Computed properties of NbWRh6 (P-6m2)

NbWRh6 was built from NbWCo6 (P-6m2; itself made from NbCo3 by substitution) by replacing Co by Rh.

Method
Structure relaxed by PBEsol in our DFT code. Relaxed separately: the machine-learned potential SevenNet-l3i5 and optB88-vdW (VASP).

Computing times, on virtual CPUs of a shared Intel Xeon (Granite Rapids) server
Method | k-points | One run
PBEsol (our DFT code) | 9×9×10 | 2.6 min on 1 CPU
optB88-vdW (VASP) | 9×9×10 | not given
r2SCAN (our DFT code) | 9×9×10 | 1.8 min on 4 CPUs
SevenNet-l3i5 | n/a | under 1 s on 1 CPU
One run is the wall time to compute the 8-atom cell from scratch, at fixed geometry with those k-points, plus any analysis of its bands, orbitals and charges, which differs between methods.

The resistivity is only the part that phonons cause in a perfect, ordered crystal, by the Boltzmann equation with harmonic phonons and no thermal expansion. In tests, half of 39 compounds measured 1.2 to 2 times PBEsol's, in part from their defects. A third measured more, carbides often several times as much, and a few somewhat less. Spin-orbit coupling is left out, and can matter with W: in tests with Ta, W, Re, Ir and Pt, leaving it out put the resistivity 4 to 36% low. The mean over directions is the inverse of the mean conductivity, and is near a polycrystal's value.

Structure
data_NbWRh6
_symmetry_space_group_name_H-M 'P-6m2'
_symmetry_Int_Tables_number 187
_cell_length_a 5.454
_cell_length_b 5.454
_cell_length_c 4.355
_cell_angle_alpha 90
_cell_angle_beta 90
_cell_angle_gamma 120
loop_
_atom_site_label
_atom_site_fract_x
_atom_site_fract_y
_atom_site_fract_z
Rh1 0.3283 0.1642 0.5
Rh2 0.1664 0.3328 0
Nb1 0.6667 0.3333 0
W1 0.3333 0.6667 0.5

Properties
Property | Method and value
Formation energy (eV/atom) | PBEsol gives −0.431, SevenNet-l3i5 gives −0.373, optB88-vdW gives −0.398
Volume per atom (Å³) | PBEsol gives 14.02, SevenNet-l3i5 gives 14.78, optB88-vdW gives 14.54
Resistivity from phonons at 300 K (mean over directions), in μΩ cm | PBEsol gives 13.1
Bulk modulus (GPa) | PBEsol gives 302, SevenNet-l3i5 gives 256

It has no band gap in PBEsol, and the states at the Fermi level are mainly Rh d.

Stability
At 0 K, PBEsol finds no imaginary vibration in a supercell of 96 atoms.